Relaxed structures: BeCd3S4

The amount of Br in BeCd3S4 was varied, by putting it in place of one S atom in cells of 40, 16 and 8 atoms. In each cell the atoms and the lattice relaxed.

BeCd3S4 (I-42m), relaxed in LDA (GPAW):
{"group": "I-42m", "cell": {"a": 5.515, "c": 10.925}, "sites": [["Be", "2b", 0, 0, 0.5], ["Cd", "2a", 0, 0, 0], ["Cd", "4d", 0, 0.5, 0.25], ["S", "8i", 0.2194, 0.2194, 0.6116]]}

Br substituting for S in BeCd3S4 (I-42m), 5% Br, relaxed in r2SCAN (our DFT code):
40
Lattice="8.5387 -2.8797 -5.6192 -8.5139 2.8546 -5.569 2.7987 8.5211 5.6068" pbc="T T T"
Cd 3.048 0.089 -8.591
Cd 0.028 2.85 -8.383
S 4.451 1.195 -6.831
S -1.236 1.267 -6.821
S 1.254 4.425 -6.819
Be 5.699 -0.05 -5.601
Cd 2.839 2.797 -5.627
Cd -2.84 2.882 -5.603
Be 0.004 5.648 -5.585
Be -0.167 0.18 -5.408
S 6.921 1.19 -4.363
S 4.466 4.38 -4.383
S 4.45 -1.254 -4.336
S 1.226 1.258 -4.306
S -1.244 4.445 -4.326
S -6.944 4.48 -4.34
S 1.203 6.93 -4.345
Cd 2.711 5.469 -2.978
Cd 2.836 -0.024 -2.791
Cd 5.666 2.771 -2.821
Cd -0.031 2.856 -2.751
Cd -2.844 5.672 -2.764
Cd -0.013 8.514 -2.753
S 4.045 1.606 -1.252
S 7.3 3.986 -1.292
Br 4.086 7.243 -1.274
S -1.62 1.599 -1.225
S 1.574 4.103 -1.212
S -1.632 7.292 -1.233
S -4.113 9.772 -1.203
Cd 0.001 -0.001 -0.015
Be 2.822 2.846 -0.012
Cd -0.05 5.7 0.018
Be -2.869 8.528 -0.001
Cd 5.848 5.464 0.159
S -1.601 9.737 1.23
S 4.044 4.063 1.266
S 1.558 7.291 1.283
Cd 2.824 5.682 2.813
Cd -0.043 8.529 2.835

Br substituting for S in BeCd3S4 (I-42m), 5% Br, relaxed in PBEsol (our DFT code):
40
Lattice="8.4521 -2.8474 -5.5731 -8.4322 2.8271 -5.5326 2.7754 8.4359 5.5632" pbc="T T T"
Cd 3.013 0.099 -8.523
Cd 0.02 2.825 -8.32
S 4.404 1.192 -6.777
S -1.229 1.257 -6.777
S 1.242 4.381 -6.77
Be 5.641 -0.046 -5.559
Cd -2.811 2.849 -5.559
Cd 2.809 2.776 -5.577
Be 0.003 5.594 -5.545
Be -0.135 0.146 -5.404
S 4.402 -1.237 -4.303
S 1.218 1.248 -4.277
S 6.852 1.185 -4.329
S 4.42 4.341 -4.344
S -6.881 4.438 -4.314
S -1.235 4.401 -4.296
S 1.189 6.869 -4.317
Cd 2.678 5.423 -2.953
Cd 2.805 -0.018 -2.769
Cd 5.61 2.747 -2.796
Cd -0.029 2.827 -2.739
Cd -2.817 5.619 -2.748
Cd -0.017 8.435 -2.736
S 7.229 3.952 -1.283
S -1.599 1.582 -1.22
S 4.012 1.585 -1.24
S 1.556 4.062 -1.205
S -1.614 7.219 -1.225
Br 4.029 7.192 -1.245
S -4.073 9.678 -1.201
Cd 0.001 0 -0.015
Be 2.798 2.817 -0.013
Cd -0.049 5.643 0.017
Be -2.841 8.445 -0.004
Cd 5.792 5.412 0.16
S -1.583 9.641 1.222
S 4.006 4.025 1.258
S 1.543 7.211 1.268
Cd 2.795 5.627 2.791
Cd -0.033 8.444 2.807

Br substituting for S in BeCd3S4 (I-42m), 5% Br, relaxed in HSE06 (our DFT code):
40
Lattice="8.542 -2.8792 -5.6242 -8.5155 2.8569 -5.5728 2.7984 8.5215 5.6087" pbc="T T T"
Cd 3.045 0.096 -8.594
Cd 0.029 2.851 -8.391
S 4.456 1.194 -6.837
S -1.239 1.273 -6.824
S 1.256 4.424 -6.825
Be 5.704 -0.047 -5.605
Cd 2.84 2.795 -5.636
Cd -2.841 2.886 -5.603
Be 0.006 5.647 -5.592
Be -0.161 0.178 -5.422
S 6.926 1.194 -4.37
S 4.466 4.382 -4.385
S 1.202 6.928 -4.35
S 4.456 -1.252 -4.341
S 1.226 1.258 -4.311
S -1.243 4.45 -4.331
S -6.945 4.482 -4.349
Cd 2.71 5.471 -2.983
Cd 2.835 -0.028 -2.795
Cd 5.671 2.773 -2.822
Cd -0.034 2.855 -2.758
Cd -2.845 5.678 -2.766
Cd -0.016 8.517 -2.756
S 4.047 1.605 -1.256
S 7.308 3.984 -1.295
Br 4.068 7.262 -1.273
S -1.618 1.601 -1.224
S 1.578 4.101 -1.218
S -1.63 7.294 -1.227
S -4.114 9.772 -1.204
Be 2.826 2.846 -0.015
Cd -0.044 5.7 0.017
Be -2.87 8.531 0.002
Cd 5.854 5.462 0.155
S -1.606 9.744 1.234
S 4.045 4.062 1.264
S 1.559 7.297 1.279
Cd 2.822 5.681 2.811
Cd -0.042 8.531 2.835
Cd 2.797 8.517 5.594

Br substituting for S in BeCd3S4 (I-42m), 12.5% Br, relaxed in r2SCAN (our DFT code):
16
Lattice="-2.9391 2.9391 5.6521 2.8725 -2.8725 5.5852 5.697 5.697 0" pbc="T T T"
S 1.58 1.657 1.269
S 4.04 4.117 1.269
Cd -0.013 2.909 2.85
Cd 2.788 5.71 2.85
Br 1.245 -1.245 4.303
S 4.449 1.248 4.399
S -1.27 1.27 4.373
S 1.139 4.558 4.421
Cd 2.797 2.9 5.542
Be 5.708 -0.011 5.595
Be -0.185 0.185 5.773
Cd -2.788 2.788 5.785
S 1.224 1.267 6.871
S 4.43 4.473 6.871
Cd 0.117 3.052 8.278
Cd 2.645 5.58 8.278

Br substituting for S in BeCd3S4 (I-42m), 12.5% Br, relaxed in PBEsol (our DFT code):
16
Lattice="-2.9011 2.9011 5.6053 2.8439 -2.8439 5.5477 5.6436 5.6436 0" pbc="T T T"
S 1.562 1.644 1.256
S 4 4.082 1.256
Cd -0.012 2.879 2.826
Cd 2.764 5.656 2.826
Br 1.222 -1.222 4.299
S -1.252 1.252 4.328
S 4.405 1.239 4.365
S 1.144 4.5 4.383
Cd 2.777 2.867 5.515
Be 5.656 -0.012 5.553
Be -0.152 0.152 5.702
Cd -2.746 2.746 5.74
S 1.22 1.255 6.821
S 4.388 4.423 6.821
Cd 0.113 3.015 8.218
Cd 2.629 5.531 8.218

Br substituting for S in BeCd3S4 (I-42m), 25% Br, relaxed in r2SCAN (our DFT code):
8
Lattice="5.6943 -0.388 -0.3993 -0.388 5.6943 0.3993 -3.4319 3.4319 6.0544" pbc="T T T"
Be 2.458 2.848 0.285
S 1.336 1.433 1.317
S 3.873 3.971 1.317
Cd -0.104 2.818 2.927
Cd 2.488 5.41 2.927
Br 0.259 5.047 4.851
S -2.079 7.386 4.979
Cd 2.307 2.999 5.216

Br substituting for S in BeCd3S4 (I-42m), 25% Br, relaxed in PBEsol (our DFT code):
8
Lattice="5.626 -0.3751 -0.3998 -0.3751 5.626 0.3998 -3.3896 3.3896 6.0095" pbc="T T T"
Be 2.435 2.816 0.29
S 1.317 1.406 1.308
S 3.845 3.934 1.308
Cd -0.088 2.782 2.91
Cd 2.468 5.339 2.91
Br 0.248 5.003 4.804
S -2.052 7.303 4.941
Cd 2.272 2.979 5.167

Br substituting for S in BeCd3S4 (I-42m), 25% Br, relaxed in LDA (GPAW):
8
Lattice="5.5357 -0.3803 -0.4142 -0.3803 5.5357 0.4142 -3.3587 3.3587 5.9667" pbc="T T T"
Be 2.387 2.768 0.302
S 1.277 1.363 1.298
S 3.792 3.878 1.298
Cd -0.074 2.745 2.894
Cd 2.41 5.229 2.894
Br 0.207 4.949 4.771
S -2.056 7.212 4.91
Cd 2.202 2.954 5.086

Br substituting for S in BeCd3S4 (I-42m), 25% Br, relaxed in HSE06 (our DFT code):
8
Lattice="5.7635 -0.3627 -0.3462 -0.3627 5.7635 0.3462 -3.4099 3.4099 5.9608" pbc="T T T"
Be 2.516 2.885 0.251
S 1.378 1.485 1.307
S 3.916 4.022 1.307
Cd -0.137 2.84 2.867
Cd 2.561 5.538 2.867
Br 0.369 5.032 4.781
S -2.007 7.408 4.868
Cd 2.43 2.971 5.25
